Bi2ZrWO8 (C2)

The starting structure is that of BiVO4 (C2/c), with V replaced by equal parts of Zr and W in one ordered arrangement.

Method
PBEsol: plane-wave DFT (VASP), gave the structure
MACE-MPA-0: machine-learned potential, relaxed for itself

Computing times, on virtual CPUs of a shared server
Method | k-points | One run
PBEsol (VASP) | 6×6×7 | 3.4 min on 6 CPUs
MACE-MPA-0 | n/a | under 1 s on 1 CPU
One run is the wall time to compute the 12-atom cell from scratch, at fixed geometry with those k-points, plus any analysis of its bands, orbitals and charges, which differs between methods.

Spin-orbit coupling is left out of the properties listed below, though the crystal holds Bi and W. In PBEsol, the valence edge lies off the points of symmetry and was only roughly located, which at times puts the hole mass 10% or more off.

Properties
Property | PBEsol | MACE-MPA-0
Band gap (eV) | 2.02 | n/a
Formation energy (eV/atom) | −2.179 | n/a
Volume per atom (Å³) | 13.24 | 13.96
Bulk modulus (GPa) | n/a | 92
Harmonic-mean hole mass (m_e) | 0.68 | n/a

In PBEsol the gap is indirect; the valence edge is mainly O p and Bi s; the conduction edge is mainly W d.

Stability
At 0 K, MACE-MPA-0 finds no imaginary vibration in a supercell of 24 atoms.

Structure
The crystal is monoclinic (C2). Its primitive cell in extended XYZ format, in Å:
12
Lattice="-3.0902 2.5437 -5.6068 -3.0902 2.5437 5.6068 5.5694 0.0001 0" pbc="T T T"
O 0.708 1.107 -0.505
O -1.319 3.981 -0.505
O -4.106 3.735 0.417
O 3.495 1.353 0.417
O 0.751 3.908 -2.414
O -1.362 1.179 -2.414
O 1.373 1.289 2.496
O -1.984 3.798 2.496
Zr -0.306 2.544 -3.897
W -3.09 2.544 3.781
Bi -0.306 2.544 1.293
Bi -3.09 2.544 -1.163

Zr has 6 O at 2.00 to 2.28 Å; Bi has 8 O at 2.22 to 2.71 Å; W has 6 O at 1.86 to 2.11 Å.